Relaxed structures: CrRuIrGa

The outermost plane of Cr on both faces of a (110) film of CrRuIrGa was replaced by V, Mn or Mo. The film has 20 atoms in its cell. They relaxed, at the in-plane lattice that an earlier step gave it.

A (110) film of CrRuIrGa, about 10 Å thick, spin-polarized, not the ground state, relaxed in PBEsol:
20
Lattice="5.965 0 0 0 4.2179 0 0 0 21.4359" pbc="T T F"
Ga 0.043 2.109 6.233
Cr 2.997 2.109 6.533
Ir 1.504 0 6.624
Ru 4.518 0 6.641
Cr 5.932 0 8.545
Ru 1.462 2.109 8.604
Ir 4.47 2.109 8.62
Ga 2.971 0 8.654
Ir 1.457 0 10.718
Ru 4.474 0 10.718
Cr 2.957 2.109 10.718
Ga 5.954 2.109 10.718
Ga 2.971 0 12.782
Ru 1.462 2.109 12.832
Ir 4.47 2.109 12.816
Cr 5.932 0 12.891
Ir 1.504 0 14.811
Ru 4.518 0 14.795
Cr 2.997 2.109 14.903
Ga 0.043 2.109 15.203

A (110) film of CrRuIrGa, about 10 Å thick, spin-polarized, not the ground state, relaxed in r2SCAN (doubtful):
20
Lattice="5.965 0 0 0 4.2179 0 0 0 21.4359" pbc="T T F"
Ga 0.02 2.109 6.266
Cr 3.006 2.109 6.454
Ir 1.459 0 6.581
Ru 4.509 0 6.583
Ga 2.978 0 8.608
Cr 5.954 0 8.578
Ru 1.48 2.109 8.578
Ir 4.469 2.109 8.592
Ir 1.484 0 10.718
Ru 4.466 0 10.718
Cr 2.972 2.109 10.718
Ga 5.96 2.109 10.718
Ga 2.978 0 12.828
Ir 4.469 2.109 12.844
Cr 5.954 0 12.857
Ru 1.48 2.109 12.858
Ir 1.459 0 14.855
Ru 4.509 0 14.853
Cr 3.006 2.109 14.982
Ga 0.02 2.109 15.17

A (110) film of CrRuIrGa, about 10 Å thick, with V for the outermost Cr, spin-polarized, relaxed in PBEsol:
20
Lattice="5.965 0 0 0 4.2179 0 0 0 21.9708" pbc="T T F"
Ga 0.048 2.109 6.45
Ir 1.509 0 6.864
Ru 4.543 0 6.874
V 2.935 2.109 6.87
Cr 5.93 0 8.824
Ga 2.978 0 8.905
Ru 1.465 2.109 8.866
Ir 4.474 2.109 8.864
Ir 1.472 0 10.985
Ru 4.472 0 10.985
Cr 2.968 2.109 10.985
Ga 5.954 2.109 10.985
Ga 2.978 0 13.066
Cr 5.93 0 13.147
Ru 1.465 2.109 13.105
Ir 4.474 2.109 13.107
Ir 1.509 0 15.107
Ru 4.543 0 15.097
V 2.935 2.109 15.101
Ga 0.048 2.109 15.521

A (110) film of CrRuIrGa, about 10 Å thick, with V for the outermost Cr, spin-polarized, relaxed in r2SCAN:
20
Lattice="5.965 0 0 0 4.2179 0 0 0 21.9708" pbc="T T F"
Ga 0.034 2.109 6.433
Ir 1.487 0 6.826
Ru 4.521 0 6.822
V 2.94 2.109 6.826
Cr 5.949 0 8.83
Ru 1.482 2.109 8.839
Ir 4.471 2.109 8.835
Ga 2.983 0 8.876
Ir 1.488 0 10.985
Ru 4.471 0 10.985
Cr 2.98 2.109 10.985
Ga 5.96 2.109 10.985
Ga 2.983 0 13.095
Cr 5.949 0 13.141
Ru 1.482 2.109 13.132
Ir 4.471 2.109 13.135
Ir 1.487 0 15.145
Ru 4.521 0 15.149
V 2.94 2.109 15.145
Ga 0.034 2.109 15.538

A (110) film of CrRuIrGa, about 10 Å thick, with Mn for the outermost Cr, spin-polarized, relaxed in PBEsol:
20
Lattice="5.965 0 0 0 4.2179 0 0 0 21.9708" pbc="T T F"
Ga 0.063 2.109 6.547
Mn 3.018 2.109 6.742
Ir 1.522 0 6.898
Ru 4.54 0 6.945
Cr 5.92 0 8.811
Ga 2.957 0 8.929
Ru 1.45 2.109 8.884
Ir 4.45 2.109 8.907
Ir 1.443 0 10.985
Ru 4.463 0 10.985
Cr 2.942 2.109 10.985
Ga 5.943 2.109 10.985
Ga 2.957 0 13.042
Ru 1.45 2.109 13.087
Ir 4.45 2.109 13.064
Cr 5.92 0 13.16
Ru 4.54 0 15.026
Ir 1.522 0 15.073
Mn 3.018 2.109 15.229
Ga 0.063 2.109 15.424

A (110) film of CrRuIrGa, about 10 Å thick, with Mn for the outermost Cr, spin-polarized, relaxed in r2SCAN (doubtful):
20
Lattice="5.965 0 0 0 4.2179 0 0 0 21.9708" pbc="T T F"
Ga 0.011 2.109 6.594
Mn 2.991 2.109 6.653
Ir 1.456 0 6.843
Ru 4.512 0 6.837
Ga 2.984 0 8.864
Cr 5.952 0 8.855
Ru 1.488 2.109 8.867
Ir 4.471 2.109 8.874
Ir 1.493 0 10.985
Ru 4.465 0 10.985
Ga 0.002 2.109 10.985
Cr 2.976 2.109 10.985
Ga 2.984 0 13.107
Cr 5.952 0 13.116
Ru 1.488 2.109 13.104
Ir 4.471 2.109 13.096
Ir 1.456 0 15.127
Ru 4.512 0 15.133
Mn 2.991 2.109 15.317
Ga 0.011 2.109 15.377

A (110) film of CrRuIrGa, about 10 Å thick, with Mo for the outermost Cr, spin-polarized, relaxed in PBEsol:
20
Lattice="5.965 0 0 0 4.2179 0 0 0 21.9708" pbc="T T F"
Ga 0.02 2.109 6.375
Ir 1.472 0 6.827
Ru 4.53 0 6.842
Mo 2.97 2.109 6.775
Cr 5.948 0 8.835
Ga 2.976 0 8.892
Ru 1.463 2.109 8.857
Ir 4.485 2.109 8.869
Ir 1.489 0 10.985
Ru 4.472 0 10.985
Ga 0 2.109 10.985
Cr 2.98 2.109 10.985
Ga 2.976 0 13.079
Cr 5.948 0 13.136
Ru 1.463 2.109 13.114
Ir 4.485 2.109 13.102
Ir 1.472 0 15.144
Ru 4.53 0 15.129
Mo 2.97 2.109 15.196
Ga 0.02 2.109 15.596

A (110) film of CrRuIrGa, about 10 Å thick, with Mo for the outermost Cr, spin-polarized, relaxed in r2SCAN:
20
Lattice="5.965 0 0 0 4.2179 0 0 0 21.9708" pbc="T T F"
Ga 0.011 2.109 6.354
Mo 2.982 2.109 6.714
Ir 1.455 0 6.798
Ru 4.507 0 6.803
Cr 5.963 0 8.835
Ru 1.481 2.109 8.83
Ir 4.475 2.109 8.843
Ga 2.98 0 8.872
Ir 1.498 0 10.985
Ru 4.474 0 10.985
Ga 0.004 2.109 10.985
Cr 2.986 2.109 10.985
Ga 2.98 0 13.099
Cr 5.963 0 13.136
Ru 1.481 2.109 13.141
Ir 4.475 2.109 13.127
Ir 1.455 0 15.172
Ru 4.507 0 15.167
Mo 2.982 2.109 15.257
Ga 0.011 2.109 15.616
